Crystal record: Sb2Sn2Se5 (P-3m1)

Sb2Sn2Se5 was modelled from Sc2Ge2Te5 (P-3m1; itself made from Ge2Sb2Te5 by substitution) by replacing Te by Se, then replacing Sc by Sb, then replacing Ge by Sn.

rVV10: plane-wave DFT (our DFT code), gave the structure
HSE06: hybrid DFT (VASP), at the rVV10 geometry
LDA: plane-wave DFT (VASP), relaxed for itself

Computing times, on virtual CPUs of a shared Intel Xeon (Granite Rapids) server
Method | k-points | One run
rVV10 (our DFT code) | 7×7×2 | 76 s on 1 CPU
LDA (VASP) | 7×7×2 | not given
HSE06 (VASP) | 4×4×1 | not given
One run is the wall time to compute the 9-atom cell from scratch, at fixed geometry with those k-points, plus any analysis of its bands, orbitals and charges, which differs between methods.

The geometry comes from the rVV10 functional, which tends to make lattice constants too large, by up to about 3%. A review of the runs doubts the band gap from LDA (VASP), as the k-points may have missed a band edge, or a crossing of bands.

Property | rVV10 | HSE06 | LDA
Band gap (eV) | 0.00 | 0.33 | 0.23
Formation energy (eV/atom) | −0.354 | n/a | −0.345
Volume per atom (Å³) | 28.35 | n/a | 25.59
Bulk modulus (GPa) | 41 | n/a | n/a
Highest TO phonon at Γ (cm⁻¹) | 175 | n/a | 194

It has no band gap in rVV10.

At 0 K, rVV10 finds no imaginary vibration at the zone centre.

The crystal is trigonal (P-3m1). Its primitive cell in extended XYZ format, in Å:
9
Lattice="4.2077 0 0 -2.1038 3.644 0 0 0 16.641" pbc="T T T"
Sb 0 0 11.114
Sb 0 0 5.527
Sn 0 2.429 14.809
Sn 2.104 1.215 1.832
Se 0 0 0
Se 2.104 1.215 13.021
Se 0 2.429 3.62
Se 0 2.429 9.606
Se 2.104 1.215 7.035

Sn has 6 Se at 3.02 to 3.04 Å; Sb has 6 Se at 2.86 to 3.09 Å.